Relaxed structures: Ba2Pt5Si

In Ba2Pt5Si, one Si atom in 4 was replaced by In or Pb. All runs used one cell of 32 atoms, in which the atoms and the lattice relaxed.

Ba2Pt5Si (I4mm), relaxed in r2SCAN+rVV10:
{"group": "I4mm", "cell": {"a": 5.821, "c": 10.597}, "sites": [["Ba", "4b", 0, 0.5, 0], ["Pt", "2a", 0, 0, 0.9354], ["Pt", "8c", 0.2362, 0.2362, 0.7475], ["Si", "2a", 0, 0, 0.1616]]}

In substituting for Si in Ba2Pt5Si (I4mm), 1 in 4, relaxed in r2SCAN:
{"group": "I4mm", "cell": {"a": 8.406, "c": 21.205}, "sites": [["Ba", "8c", 0.2483, 0.2483, 0.7497], ["Ba", "8c", 0.2497, 0.2497, 0.002], ["In", "2a", 0, 0, 0.9001], ["Pt", "2a", 0, 0, 0.0349], ["Pt", "2a", 0, 0, 0.5355], ["Pt", "4b", 0, 0.5, 0.278], ["Pt", "8d", 0, 0.2347, 0.6274], ["Pt", "8d", 0, 0.238, 0.1256], ["Pt", "8d", 0, 0.2418, 0.3726], ["Pt", "8d", 0, 0.3165, 0.8828], ["Si", "2a", 0, 0, 0.4262], ["Si", "4b", 0, 0.5, 0.1661]]}

In substituting for Si in Ba2Pt5Si (I4mm), 1 in 4, relaxed in PBEsol:
{"group": "I4mm", "cell": {"a": 8.328, "c": 20.989}, "sites": [["Ba", "8c", 0.2482, 0.2482, 0.7495], ["Ba", "8c", 0.2499, 0.2499, 0.502], ["In", "2a", 0, 0, 0.8999], ["Pt", "2a", 0, 0, 0.0341], ["Pt", "2a", 0, 0, 0.5362], ["Pt", "4b", 0, 0.5, 0.2792], ["Pt", "8d", 0, 0.2347, 0.6273], ["Pt", "8d", 0, 0.2369, 0.1253], ["Pt", "8d", 0, 0.2419, 0.3713], ["Pt", "8d", 0, 0.3161, 0.8839], ["Si", "2a", 0, 0, 0.4264], ["Si", "4b", 0, 0.5, 0.1667]]}

Pb substituting for Si in Ba2Pt5Si (I4mm), 1 in 4, relaxed in r2SCAN:
{"group": "I4mm", "cell": {"a": 8.427, "c": 21.234}, "sites": [["Ba", "8c", 0.2486, 0.2486, 0.7493], ["Ba", "8c", 0.2496, 0.2496, 0.0025], ["Pb", "2a", 0, 0, 0.9002], ["Pt", "2a", 0, 0, 0.035], ["Pt", "2a", 0, 0, 0.5357], ["Pt", "4b", 0, 0.5, 0.2765], ["Pt", "8d", 0, 0.2344, 0.6275], ["Pt", "8d", 0, 0.2366, 0.1261], ["Pt", "8d", 0, 0.2389, 0.3723], ["Pt", "8d", 0, 0.3251, 0.8833], ["Si", "2a", 0, 0, 0.4271], ["Si", "4b", 0, 0.5, 0.1651]]}

Pb substituting for Si in Ba2Pt5Si (I4mm), 1 in 4, relaxed in PBEsol:
{"group": "I4mm", "cell": {"a": 8.346, "c": 21.028}, "sites": [["Ba", "8c", 0.2484, 0.2484, 0.749], ["Ba", "8c", 0.25, 0.25, 0.0025], ["Pb", "2a", 0, 0, 0.8998], ["Pt", "2a", 0, 0, 0.0345], ["Pt", "2a", 0, 0, 0.5363], ["Pt", "4b", 0, 0.5, 0.278], ["Pt", "8d", 0, 0.2344, 0.6274], ["Pt", "8d", 0, 0.2359, 0.1259], ["Pt", "8d", 0, 0.2393, 0.3708], ["Pt", "8d", 0, 0.3239, 0.8844], ["Si", "2a", 0, 0, 0.4271], ["Si", "4b", 0, 0.5, 0.1658]]}

Pb substituting for Si in Ba2Pt5Si (I4mm), 1 in 4, relaxed in r2SCAN+rVV10:
{"group": "I4mm", "cell": {"a": 8.387, "c": 21.082}, "sites": [["Ba", "8c", 0.2478, 0.2478, 0.7495], ["Ba", "8c", 0.2497, 0.2497, 0.0025], ["Pb", "2a", 0, 0, 0.8992], ["Pt", "2a", 0, 0, 0.0341], ["Pt", "2a", 0, 0, 0.5358], ["Pt", "4b", 0, 0.5, 0.2771], ["Pt", "8d", 0, 0.2344, 0.6274], ["Pt", "8d", 0, 0.236, 0.1261], ["Pt", "8d", 0, 0.2391, 0.3716], ["Pt", "8d", 0, 0.3245, 0.8841], ["Si", "2a", 0, 0, 0.4268], ["Si", "4b", 0, 0.5, 0.1652]]}
